Relaxed structures: CsRb2Ag3As2

In CsRb2Ag3As2, a fraction x of the As atoms was replaced by P. Every composition used one cell of 8 atoms with 2 of these sites, and the atoms and the lattice relaxed.

CsRb2Ag3As2 (R-3m), relaxed in LDA (GPAW):
{"group": "R-3m", "cell": {"a": 6.01, "c": 21.408}, "sites": [["Ag", "9d", 0, 0.5, 0.5], ["As", "6c", 0, 0, 0.2509], ["Cs", "3a", 0, 0, 0], ["Rb", "6c", 0, 0, 0.4097]]}

CsRb2Ag3As2 (R-3m), relaxed in TM (VASP):
{"group": "R-3m", "cell": {"a": 6.103, "c": 21.844}, "sites": [["Ag", "9d", 0, 0.5, 0.5], ["As", "6c", 0, 0, 0.2509], ["Cs", "3a", 0, 0, 0], ["Rb", "6c", 0, 0, 0.4104]]}

CsRb2Ag3As2 (R-3m), relaxed in rSCAN (VASP):
{"group": "R-3m", "cell": {"a": 6.234, "c": 22.002}, "sites": [["Ag", "9d", 0, 0.5, 0.5], ["As", "6c", 0, 0, 0.2487], ["Cs", "3a", 0, 0, 0], ["Rb", "6c", 0, 0, 0.4093]]}

CsRb2Ag3AsP (R3m), relaxed in PBEsol (VASP):
{"group": "R3m", "cell": {"a": 6.124, "c": 21.413}, "sites": [["Ag", "9b", 0.0028, 0.5014, 0.4984], ["As", "3a", 0, 0, 0.2488], ["Cs", "3a", 0, 0, 0.0005], ["P", "3a", 0, 0, 0.7533], ["Rb", "3a", 0, 0, 0.4096], ["Rb", "3a", 0, 0, 0.5927]]}

CsRb2Ag3AsP (R3m), relaxed in r2SCAN (VASP):
{"group": "R3m", "cell": {"a": 6.212, "c": 21.673}, "sites": [["Ag", "9b", 0.0032, 0.5016, 0.4984], ["As", "3a", 0, 0, 0.2478], ["Cs", "3a", 0, 0, 0.0005], ["P", "3a", 0, 0, 0.754], ["Rb", "3a", 0, 0, 0.4095], ["Rb", "3a", 0, 0, 0.5928]]}

CsRb2Ag3AsP (R3m), relaxed in LDA (GPAW):
{"group": "R3m", "cell": {"a": 5.985, "c": 21.14}, "sites": [["Ag", "9b", 0.0017, 0.5009, 0.4984], ["As", "3a", 0, 0, 0.2503], ["Cs", "3a", 0, 0, 0.0005], ["P", "3a", 0, 0, 0.752], ["Rb", "3a", 0, 0, 0.4096], ["Rb", "3a", 0, 0, 0.5925]]}

CsRb2Ag3AsP (R3m), relaxed in TM (VASP):
{"group": "R3m", "cell": {"a": 6.069, "c": 21.581}, "sites": [["Ag", "9b", 0.168, 0.3361, 0.8348], ["As", "3a", 0, 0, 0.7499], ["Cs", "3a", 0, 0, 0.9992], ["P", "3a", 0, 0, 0.2485], ["Rb", "3a", 0, 0, 0.4083], ["Rb", "3a", 0, 0, 0.5897]]}

CsRb2Ag3AsP (R3m), relaxed in rSCAN (VASP):
{"group": "R3m", "cell": {"a": 6.204, "c": 21.693}, "sites": [["Ag", "9b", 0.003, 0.5015, 0.4984], ["As", "3a", 0, 0, 0.2478], ["Cs", "3a", 0, 0, 0.0006], ["P", "3a", 0, 0, 0.7539], ["Rb", "3a", 0, 0, 0.4094], ["Rb", "3a", 0, 0, 0.593]]}

CsRb2Ag3P2 (R-3m), relaxed in PBEsol (VASP):
{"group": "R-3m", "cell": {"a": 6.091, "c": 21.122}, "sites": [["Ag", "9d", 0, 0.5, 0.5], ["Cs", "3a", 0, 0, 0], ["P", "6c", 0, 0, 0.246], ["Rb", "6c", 0, 0, 0.4074]]}

CsRb2Ag3P2 (R-3m), relaxed in r2SCAN (VASP):
{"group": "R-3m", "cell": {"a": 6.182, "c": 21.374}, "sites": [["Ag", "9d", 0, 0.5, 0.5], ["Cs", "3a", 0, 0, 0], ["P", "6c", 0, 0, 0.2451], ["Rb", "6c", 0, 0, 0.4074]]}

CsRb2Ag3P2 (R-3m), relaxed in LDA (GPAW):
{"group": "R-3m", "cell": {"a": 5.958, "c": 20.874}, "sites": [["Ag", "9d", 0, 0.5, 0.5], ["Cs", "3a", 0, 0, 0], ["P", "6c", 0, 0, 0.2474], ["Rb", "6c", 0, 0, 0.4075]]}

CsRb2Ag3P2 (R-3m), relaxed in TM (VASP):
{"group": "R-3m", "cell": {"a": 6.031, "c": 21.326}, "sites": [["Ag", "9d", 0, 0.5, 0.5], ["Cs", "3a", 0, 0, 0], ["P", "6c", 0, 0, 0.2477], ["Rb", "6c", 0, 0, 0.4082]]}
